Relaxed structures: BPO4

A uniaxial stress strained BPO4 along [100]. Positive strain is tensile. The atoms and the rest of the lattice relaxed, so that the only stress is the imposed one.

BPO4 (I-4), relaxed in r2SCAN+D4 (VASP):
{"group": "I-4", "cell": {"a": 4.324, "c": 6.656}, "sites": [["B", "2c", 0, 0.5, 0.25], ["O", "8g", 0.1411, 0.7418, 0.1268], ["P", "2a", 0, 0, 0]]}

BPO4 (I-4), relaxed in PBE+D3(BJ) (SIESTA):
{"group": "I-4", "cell": {"a": 4.254, "c": 6.72}, "sites": [["B", "2c", 0, 0.5, 0.25], ["O", "8g", 0.1594, 0.739, 0.1271], ["P", "2a", 0, 0, 0]]}

BPO4 (I-4), -0.5% uniaxial strain along [100], relaxed in r2SCAN (VASP) (doubtful):
{"group": "C2", "cell": {"a": 6.137, "b": 6.675, "c": 4.333, "beta": 134.91}, "sites": [["B", "2b", 0, 0.7499, 0.5], ["O", "4c", 0.1386, 0.8732, 0.3967], ["O", "4c", 0.242, 0.6267, 0.8808], ["P", "2a", 0, 0.0002, 0]]}

BPO4 (I-4), -0.5% uniaxial strain along [100], relaxed in PBE (VASP):
{"group": "C2", "cell": {"a": 6.257, "b": 6.724, "c": 4.417, "beta": 134.91}, "sites": [["B", "2b", 0, 0.7499, 0.5], ["O", "4c", 0.1324, 0.8731, 0.391], ["O", "4c", 0.2415, 0.6269, 0.874], ["P", "2a", 0, 0.0002, 0]]}

BPO4 (I-4), -0.5% uniaxial strain along [100], relaxed in r2SCAN+D4 (VASP):
{"group": "C2", "cell": {"a": 6.09, "b": 6.671, "c": 4.299, "beta": 134.9}, "sites": [["B", "2b", 0, 0.7498, 0.5], ["O", "4c", 0.1426, 0.8732, 0.4009], ["O", "4c", 0.2418, 0.6268, 0.8846], ["P", "2a", 0, 0.0002, 0]]}

BPO4 (I-4), -0.5% uniaxial strain along [100], relaxed in PBE+D3(BJ) (SIESTA):
{"group": "C2", "cell": {"a": 5.995, "b": 6.735, "c": 4.233, "beta": 134.91}, "sites": [["B", "2b", 0, 0.7499, 0.5], ["O", "4c", 0.1605, 0.8728, 0.4215], ["O", "4c", 0.239, 0.6271, 0.8997], ["P", "2a", 0, 0.0002, 0]]}

BPO4 (I-4), +0.5% uniaxial strain along [100], relaxed in r2SCAN (VASP) (doubtful):
{"group": "C2", "cell": {"a": 6.18, "b": 6.649, "c": 4.363, "beta": 134.91}, "sites": [["B", "2b", 0, 0.7499, 0.5], ["O", "4c", 0.1358, 0.8732, 0.8779], ["O", "4c", 0.2421, 0.6267, 0.6062], ["P", "2a", 0, 0.0002, 0]]}

BPO4 (I-4), +0.5% uniaxial strain along [100], relaxed in PBE (VASP):
{"group": "C2", "cell": {"a": 6.299, "b": 6.699, "c": 4.447, "beta": 134.91}, "sites": [["B", "2b", 0, 0.7499, 0.5], ["O", "4c", 0.1295, 0.8731, 0.8711], ["O", "4c", 0.2416, 0.6268, 0.612], ["P", "2a", 0, 0.0002, 0]]}

BPO4 (I-4), +0.5% uniaxial strain along [100], relaxed in r2SCAN+D4 (VASP):
{"group": "C2", "cell": {"a": 6.133, "b": 6.645, "c": 4.331, "beta": 134.92}, "sites": [["B", "2b", 0, 0.7499, 0.5], ["O", "4c", 0.1399, 0.8732, 0.8817], ["O", "4c", 0.2419, 0.6267, 0.6019], ["P", "2a", 0, 0.0002, 0]]}

BPO4 (I-4), +0.5% uniaxial strain along [100], relaxed in PBE+D3(BJ) (SIESTA):
{"group": "C2", "cell": {"a": 6.037, "b": 6.703, "c": 4.262, "beta": 134.91}, "sites": [["B", "2b", 0, 0.7499, 0.5], ["O", "4c", 0.158, 0.8729, 0.897], ["O", "4c", 0.239, 0.6271, 0.5808], ["P", "2a", 0, 0.0002, 0]]}

BPO4 (I-4), +1% uniaxial strain along [100], relaxed in r2SCAN (VASP) (doubtful):
{"group": "C2", "cell": {"a": 6.201, "b": 6.636, "c": 4.371, "beta": 134.82}, "sites": [["B", "2b", 0, 0.7497, 0.5], ["O", "4c", 0.1343, 0.8732, 0.8764], ["O", "4c", 0.2422, 0.6267, 0.6076], ["P", "2a", 0, 0.0004, 0]]}

BPO4 (I-4), +1% uniaxial strain along [100], relaxed in PBE (VASP):
{"group": "C2", "cell": {"a": 6.321, "b": 6.687, "c": 4.455, "beta": 134.82}, "sites": [["B", "2b", 0, 0.7497, 0.5], ["O", "4c", 0.128, 0.8731, 0.8696], ["O", "4c", 0.2417, 0.6268, 0.6135], ["P", "2a", 0, 0.0004, 0]]}

BPO4 (I-4), +1% uniaxial strain along [100], relaxed in r2SCAN+D4 (VASP):
{"group": "C2", "cell": {"a": 6.154, "b": 6.632, "c": 4.339, "beta": 134.84}, "sites": [["B", "2b", 0, 0.7497, 0.5], ["O", "4c", 0.1384, 0.8732, 0.8803], ["O", "4c", 0.242, 0.6267, 0.6034], ["P", "2a", 0, 0.0004, 0]]}

BPO4 (I-4), +1% uniaxial strain along [100], relaxed in PBE+D3(BJ) (SIESTA):
{"group": "C2", "cell": {"a": 6.058, "b": 6.688, "c": 4.271, "beta": 134.82}, "sites": [["B", "2b", 0, 0.7498, 0.5], ["O", "4c", 0.1566, 0.8729, 0.8956], ["O", "4c", 0.2391, 0.627, 0.582], ["P", "2a", 0, 0.0004, 0]]}

BPO4 (I-4), +1% uniaxial strain along [100], other dimensions held, relaxed in r2SCAN (VASP) (doubtful):
{"group": "C2", "cell": {"a": 6.189, "b": 6.661, "c": 4.355, "beta": 134.71}, "sites": [["B", "2b", 0, 0.7496, 0.5], ["O", "4c", 0.1344, 0.8732, 0.8765], ["O", "4c", 0.2423, 0.6267, 0.6074], ["P", "2a", 0, 0.0006, 0]]}

BPO4 (I-4), +1% uniaxial strain along [100], other dimensions held, relaxed in PBE (VASP):
{"group": "C2", "cell": {"a": 6.309, "b": 6.713, "c": 4.439, "beta": 134.71}, "sites": [["B", "2b", 0, 0.7496, 0.5], ["O", "4c", 0.1282, 0.8731, 0.8697], ["O", "4c", 0.2418, 0.6268, 0.6133], ["P", "2a", 0, 0.0006, 0]]}

BPO4 (I-4), +1% uniaxial strain along [100], other dimensions held, relaxed in r2SCAN+D4 (VASP):
{"group": "C2", "cell": {"a": 6.141, "b": 6.657, "c": 4.321, "beta": 134.71}, "sites": [["B", "2b", 0, 0.7496, 0.5], ["O", "4c", 0.1387, 0.8732, 0.8805], ["O", "4c", 0.2421, 0.6267, 0.6029], ["P", "2a", 0, 0.0006, 0]]}

BPO4 (I-4), +1% uniaxial strain along [100], other dimensions held, relaxed in PBE+D3(BJ) (SIESTA):
{"group": "C2", "cell": {"a": 6.047, "b": 6.719, "c": 4.254, "beta": 134.71}, "sites": [["B", "2b", 0, 0.7496, 0.5], ["O", "4c", 0.1567, 0.8729, 0.8957], ["O", "4c", 0.2391, 0.627, 0.5818], ["P", "2a", 0, 0.0006, 0]]}
